Relaxed structures: In2GaAlAs3P

In In2GaAlAs3P, a fraction x of the As atoms was replaced by Sb. Every composition used one cell of 8 atoms with 3 of these sites, and the atoms and the lattice relaxed.

In2GaAlAs3P (Cm), relaxed in r2SCAN (our DFT code):
{"group": "Cm", "cell": {"a": 13.673, "b": 4.126, "c": 7.147, "beta": 99.84}, "sites": [["Al", "2a", 0.187, 0.5, 0.558], ["As", "2a", 0.0042, 0.5, 0.4861], ["As", "2a", 0.2413, 0, 0.7343], ["As", "2a", 0.2588, 0.5, 0.2672], ["Ga", "2a", 0.4412, 0.5, 0.3103], ["In", "2a", 0.1851, 0, 0.0676], ["In", "2a", 0.4368, 0, 0.8136], ["P", "2a", 0.4956, 0.5, 0.0129]]}

In2GaAlAs3P (Cm), relaxed in r2SCAN+D3(BJ) (our DFT code):
{"group": "Cm", "cell": {"a": 13.609, "b": 4.106, "c": 7.113, "beta": 99.84}, "sites": [["Al", "2a", 0.187, 0.5, 0.5582], ["As", "2a", 0.0043, 0.5, 0.4858], ["As", "2a", 0.2413, 0, 0.7344], ["As", "2a", 0.2589, 0.5, 0.2674], ["Ga", "2a", 0.4412, 0.5, 0.3103], ["In", "2a", 0.1851, 0, 0.0677], ["In", "2a", 0.4368, 0, 0.8133], ["P", "2a", 0.4955, 0.5, 0.0128]]}

In2GaAlAs3P (Cm), relaxed in rMS-RPBEl (VASP):
{"group": "Cm", "cell": {"a": 13.783, "b": 4.158, "c": 7.208, "beta": 99.81}, "sites": [["Al", "2a", 0.1873, 0.5, 0.5593], ["As", "2a", 0.0043, 0.5, 0.4853], ["As", "2a", 0.2422, 0, 0.7361], ["As", "2a", 0.2579, 0.5, 0.267], ["Ga", "2a", 0.4401, 0.5, 0.3091], ["In", "2a", 0.1847, 0, 0.068], ["In", "2a", 0.4378, 0, 0.8127], ["P", "2a", 0.4956, 0.5, 0.0124]]}

In2GaAlAs3P (Cm), relaxed in vdW-DF (SIESTA):
{"group": "Cm", "cell": {"a": 14.122, "b": 4.261, "c": 7.383, "beta": 99.81}, "sites": [["Al", "2a", 0.1873, 0.5, 0.5579], ["As", "2a", 0.0055, 0.5, 0.4883], ["As", "2a", 0.2412, 0, 0.7332], ["As", "2a", 0.2577, 0.5, 0.2671], ["Ga", "2a", 0.4415, 0.5, 0.3105], ["In", "2a", 0.1847, 0, 0.0665], ["In", "2a", 0.4365, 0, 0.8144], ["P", "2a", 0.4955, 0.5, 0.0121]]}

In2GaAlSbAs2P (Cm), relaxed in PBEsol (our DFT code):
{"group": "Cm", "cell": {"a": 13.868, "b": 4.207, "c": 7.275, "beta": 99.65}, "sites": [["Al", "2a", 0.1811, 0.5, 0.5399], ["As", "2a", 0.0008, 0.5, 0.4811], ["As", "2a", 0.2584, 0.5, 0.2638], ["Ga", "2a", 0.4391, 0.5, 0.3097], ["In", "2a", 0.1834, 0, 0.0809], ["In", "2a", 0.4469, 0, 0.8192], ["P", "2a", 0.4974, 0.5, 0.0182], ["Sb", "2a", 0.2429, 0, 0.7374]]}

In2GaAlSbAs2P (Cm), relaxed in r2SCAN+D3(BJ) (our DFT code):
{"group": "Cm", "cell": {"a": 13.837, "b": 4.2, "c": 7.265, "beta": 99.61}, "sites": [["Al", "2a", 0.1812, 0.5, 0.54], ["As", "2a", 0.0011, 0.5, 0.4808], ["As", "2a", 0.2584, 0.5, 0.2643], ["Ga", "2a", 0.4389, 0.5, 0.31], ["In", "2a", 0.1838, 0, 0.0808], ["In", "2a", 0.4467, 0, 0.8189], ["P", "2a", 0.4974, 0.5, 0.0187], ["Sb", "2a", 0.2426, 0, 0.7365]]}

In2GaAlSbAs2P (Cm), relaxed in rMS-RPBEl (VASP):
{"group": "Cm", "cell": {"a": 13.99, "b": 4.257, "c": 7.358, "beta": 99.64}, "sites": [["Al", "2a", 0.1814, 0.5, 0.5403], ["As", "2a", 0.0012, 0.5, 0.4817], ["As", "2a", 0.2578, 0.5, 0.2636], ["Ga", "2a", 0.4392, 0.5, 0.3097], ["In", "2a", 0.184, 0, 0.0802], ["In", "2a", 0.4463, 0, 0.8191], ["P", "2a", 0.4975, 0.5, 0.0181], ["Sb", "2a", 0.2427, 0, 0.7373]]}

In2GaAlSbAs2P (Cm), relaxed in HSE06 (our DFT code):
{"group": "Cm", "cell": {"a": 13.912, "b": 4.218, "c": 7.302, "beta": 99.59}, "sites": [["Al", "2a", 0.1814, 0.5, 0.5406], ["As", "2a", 0.0013, 0.5, 0.4818], ["As", "2a", 0.2579, 0.5, 0.2638], ["Ga", "2a", 0.439, 0.5, 0.3097], ["In", "2a", 0.1835, 0, 0.0804], ["In", "2a", 0.4465, 0, 0.8192], ["P", "2a", 0.4975, 0.5, 0.0178], ["Sb", "2a", 0.2428, 0, 0.7369]]}

In2GaAlSbAs2P (Cm), relaxed in vdW-DF (SIESTA):
{"group": "Cm", "cell": {"a": 14.358, "b": 4.36, "c": 7.546, "beta": 99.63}, "sites": [["Al", "2a", 0.1822, 0.5, 0.5413], ["As", "2a", 0.003, 0.5, 0.4835], ["As", "2a", 0.257, 0.5, 0.2646], ["Ga", "2a", 0.4395, 0.5, 0.3102], ["In", "2a", 0.1834, 0, 0.0787], ["In", "2a", 0.4455, 0, 0.8191], ["P", "2a", 0.4972, 0.5, 0.0174], ["Sb", "2a", 0.2421, 0, 0.7353]]}

In2GaAlSb2AsP (Cm), relaxed in PBEsol (our DFT code):
{"group": "Cm", "cell": {"a": 14.12, "b": 4.289, "c": 7.396, "beta": 99.62}, "sites": [["Al", "2a", 0.1929, 0.5, 0.5433], ["As", "2a", 0.256, 0.5, 0.2552], ["Ga", "2a", 0.4337, 0.5, 0.296], ["In", "2a", 0.1798, 0, 0.0805], ["In", "2a", 0.4448, 0, 0.8319], ["P", "2a", 0.4964, 0.5, 0.0175], ["Sb", "2a", 0.0019, 0.5, 0.4828], ["Sb", "2a", 0.2445, 0, 0.7429]]}

In2GaAlSb2AsP (Cm), relaxed in HSE06 (our DFT code):
{"group": "Cm", "cell": {"a": 14.175, "b": 4.3, "c": 7.43, "beta": 99.54}, "sites": [["Al", "2a", 0.1926, 0.5, 0.5435], ["As", "2a", 0.2556, 0.5, 0.2558], ["Ga", "2a", 0.4337, 0.5, 0.2963], ["In", "2a", 0.1801, 0, 0.0797], ["In", "2a", 0.4446, 0, 0.8318], ["P", "2a", 0.4966, 0.5, 0.0173], ["Sb", "2a", 0.002, 0.5, 0.4835], ["Sb", "2a", 0.2447, 0, 0.7421]]}

In2GaAlSb2AsP (Cm), relaxed in vdW-DF (SIESTA):
{"group": "Cm", "cell": {"a": 14.643, "b": 4.441, "c": 7.672, "beta": 99.57}, "sites": [["Al", "2a", 0.1927, 0.5, 0.5439], ["As", "2a", 0.2552, 0.5, 0.2574], ["Ga", "2a", 0.4346, 0.5, 0.2974], ["In", "2a", 0.18, 0, 0.0782], ["In", "2a", 0.4437, 0, 0.8308], ["P", "2a", 0.4962, 0.5, 0.0171], ["Sb", "2a", 0.0034, 0.5, 0.485], ["Sb", "2a", 0.2441, 0, 0.7401]]}

In2GaAlSb3P (Cm), relaxed in PBEsol (our DFT code):
{"group": "Cm", "cell": {"a": 14.463, "b": 4.361, "c": 7.532, "beta": 99.86}, "sites": [["Al", "2a", 0.3099, 0, 0.4415], ["Ga", "2a", 0.0564, 0, 0.7047], ["In", "2a", 0.0583, 0.5, 0.1698], ["In", "2a", 0.3261, 0.5, 0.9335], ["P", "2a", 0.005, 0, 0.9895], ["Sb", "2a", 0.2424, 0, 0.7432], ["Sb", "2a", 0.2554, 0.5, 0.2548], ["Sb", "2a", 0.4965, 0, 0.513]]}

In2GaAlSb3P (Cm), relaxed in r2SCAN+D3(BJ) (our DFT code):
{"group": "Cm", "cell": {"a": 14.451, "b": 4.358, "c": 7.525, "beta": 99.82}, "sites": [["Al", "2a", 0.3098, 0, 0.4415], ["Ga", "2a", 0.0566, 0, 0.7042], ["In", "2a", 0.0585, 0.5, 0.1699], ["In", "2a", 0.3258, 0.5, 0.9337], ["P", "2a", 0.0051, 0, 0.9888], ["Sb", "2a", 0.2425, 0, 0.743], ["Sb", "2a", 0.2555, 0.5, 0.2557], ["Sb", "2a", 0.4962, 0, 0.5131]]}

In2GaAlSb3P (Cm), relaxed in rMS-RPBEl (VASP):
{"group": "Cm", "cell": {"a": 14.61, "b": 4.409, "c": 7.621, "beta": 99.85}, "sites": [["Al", "2a", 0.3103, 0, 0.4404], ["Ga", "2a", 0.0567, 0, 0.7065], ["In", "2a", 0.0582, 0.5, 0.1708], ["In", "2a", 0.3251, 0.5, 0.9325], ["P", "2a", 0.0045, 0, 0.9898], ["Sb", "2a", 0.2429, 0, 0.7422], ["Sb", "2a", 0.2553, 0.5, 0.2538], ["Sb", "2a", 0.497, 0, 0.514]]}

In2GaAlSb3P (Cm), relaxed in HSE06 (our DFT code):
{"group": "Cm", "cell": {"a": 14.515, "b": 4.374, "c": 7.562, "beta": 99.78}, "sites": [["Al", "2a", 0.3099, 0, 0.4415], ["Ga", "2a", 0.0566, 0, 0.7041], ["In", "2a", 0.0585, 0.5, 0.1698], ["In", "2a", 0.3256, 0.5, 0.934], ["P", "2a", 0.0048, 0, 0.9893], ["Sb", "2a", 0.243, 0, 0.7431], ["Sb", "2a", 0.2554, 0.5, 0.2557], ["Sb", "2a", 0.4962, 0, 0.5124]]}

In2GaAlSb3P (Cm), relaxed in vdW-DF (SIESTA):
{"group": "Cm", "cell": {"a": 14.978, "b": 4.519, "c": 7.814, "beta": 99.79}, "sites": [["Al", "2a", 0.3096, 0, 0.4419], ["Ga", "2a", 0.0562, 0, 0.7031], ["In", "2a", 0.0593, 0.5, 0.1706], ["In", "2a", 0.3254, 0.5, 0.9345], ["P", "2a", 0.0049, 0, 0.9889], ["Sb", "2a", 0.2435, 0, 0.7422], ["Sb", "2a", 0.2563, 0.5, 0.2576], ["Sb", "2a", 0.4949, 0, 0.5111]]}
